Triclinic C16H12N8O2 from first principles

C16H12N8O2 was derived from C16H12N8S2 (P-1) by replacing S by O.

The geometry is from HSE06+D3 (VASP, 520 eV cutoff) under symmetry constraints. Values from r2SCAN+D3(BJ) (our DFT code) follow a separate relaxation.

Computing times, on virtual CPUs of a shared AMD EPYC server
Method | k-points | One run
HSE06+D3 (VASP) | 3×2×2 | not given
r2SCAN+D3(BJ) (our DFT code) | 4×3×3 | 70 s on 1 CPU
r2SCAN+D3(BJ)-ATM (our DFT code) | 4×3×3 | 38 s on 1 CPU
SCAN0 (VASP) | 3×2×1 | not given
One run is the wall time to compute the 38-atom cell from scratch, at fixed geometry with those k-points, plus any analysis of its bands, orbitals and charges, which differs between methods. Semilocal runs correct the energies, forces and stresses of HSE06+D3 (VASP) for a coarse k-mesh, and a single run's time leaves them out.

An atom moved by 1.0 Å as the cell relaxed, so its bonds may not be those that it was built with. The formation energy's elemental references include diamond-cubic C. HSE06+D3 (VASP): In tests on layered crystals, this functional mostly had a layer's own lattice within 1%, but put the layers 2 to 3% too far apart. The HSE06+D3 k-mesh is coarse, which can put its gap about 0.05 eV off.

Property | HSE06+D3 | r2SCAN+D3(BJ)
Band gap (eV) | 3.05 | 2.17
Formation energy (eV/atom) | n/a | −0.035
Volume per atom (Å³) | 9.84 | 9.53
Harmonic-mean hole mass (m_e) | 3.36 | 2.99

SCAN0 typically makes a semiconductor's gap 0.7 eV too wide. The hybrid SCAN0 in the program VASP disagrees on the band gap, giving 3.91 eV. The machine-learned potential MACE-MPA-0+D3(BJ) has no result, as it relaxes the crystal to another structure.

Triclinic, P-1 (No. 2), with a = 5.323 Å, b = 7.729 Å, c = 9.328 Å, α = 92.6°, β = 92.3°, γ = 102.5°
H 2i (0.018, 0.703, 0.039), 2i (0.689, 0.154, 0.540), 2i (0.383, 0.030, 0.690), 2i (0.967, 0.010, 0.138), 2i (0.215, 0.405, 0.656), 2i (0.364, 0.243, 0.195)
C 2i (0.211, 0.691, 0.071), 2i (0.493, 0.610, 0.204), 2i (0.456, 0.470, 0.432), 2i (0.228, 0.326, 0.397), 2i (0.833, 0.171, 0.460), 2i (0.794, 0.067, 0.333), 2i (0.988, 0.092, 0.237), 2i (0.209, 0.222, 0.268)
N 2i (0.043, 0.297, 0.492), 2i (0.426, 0.742, 0.012), 2i (0.613, 0.690, 0.098), 2i (0.595, 0.540, 0.316)
O 2i (0.238, 0.606, 0.194)